Computed properties of K3IBr2 (P-3m1)

This crystal was derived from Ag3ClBr2 (P-3m1; itself made from AgBr by substitution) by replacing Cl by I, then replacing Ag by K.

How was it computed?
Our DFT code relaxed the cell in PBE, with our DFT code's soft PAW datasets, plane waves to 420 eV, Gaussian smearing of 0.1 eV. That geometry also served for the hybrid HSE06 (PySCF). A copy was also relaxed with the machine-learned potential MACE-MPA-0.

Computing times, on virtual CPUs of a shared Intel Xeon (Granite Rapids) server
Method | k-points | One run
PBE (our DFT code) | 7×7×3 | 58 s on 1 CPU
HSE06 (PySCF) | 4×4×2 | not given
MACE-MPA-0 | n/a | under 1 s on 1 CPU
One run is the wall time to compute the 6-atom cell from scratch, at fixed geometry with those k-points, plus any analysis of its bands, orbitals and charges, which differs between methods.

Spin-orbit coupling is left out of the properties listed below, though the crystal holds I. The formation energy's elemental references include the Br2 molecule and the I2 molecule.

Where are the atoms?
The crystal is trigonal (P-3m1). Its primitive cell in JSON:
{"lattice_angstrom": [[4.8485, 0.0, 0.0], [-2.4243, 4.199, 0.0], [0.0, 0.0, 11.9127]], "species": ["I", "Br", "Br", "K", "K", "K"], "fractional": [[0.0, 0.0, 0.0], [0.6667, 0.3333, 0.341], [0.3333, 0.6667, 0.659], [0.6667, 0.3333, 0.8182], [0.3333, 0.6667, 0.1818], [0.0, 0.0, 0.5]]}

What does the calculation predict?
Property | Method and value
Band gap (eV) | PBE gives 3.69, HSE06 gives 4.65
Formation energy (eV/atom) | PBE gives −1.751, MACE-MPA-0 gives −1.796
Volume per atom (Å³) | PBE gives 40.42, MACE-MPA-0 gives 40.55
Bulk modulus (GPa) | PBE gives 12, MACE-MPA-0 gives 12
Harmonic-mean electron mass (m_e) | PBE gives 0.379

In PBE the gap is direct; the valence edge is mainly I p. Local-orbital LDA in the program CP2K disagrees on the volume per atom, giving 35.04 Å³.

What is known of its stability?
At 0 K, PBE finds no imaginary vibration at the zone centre.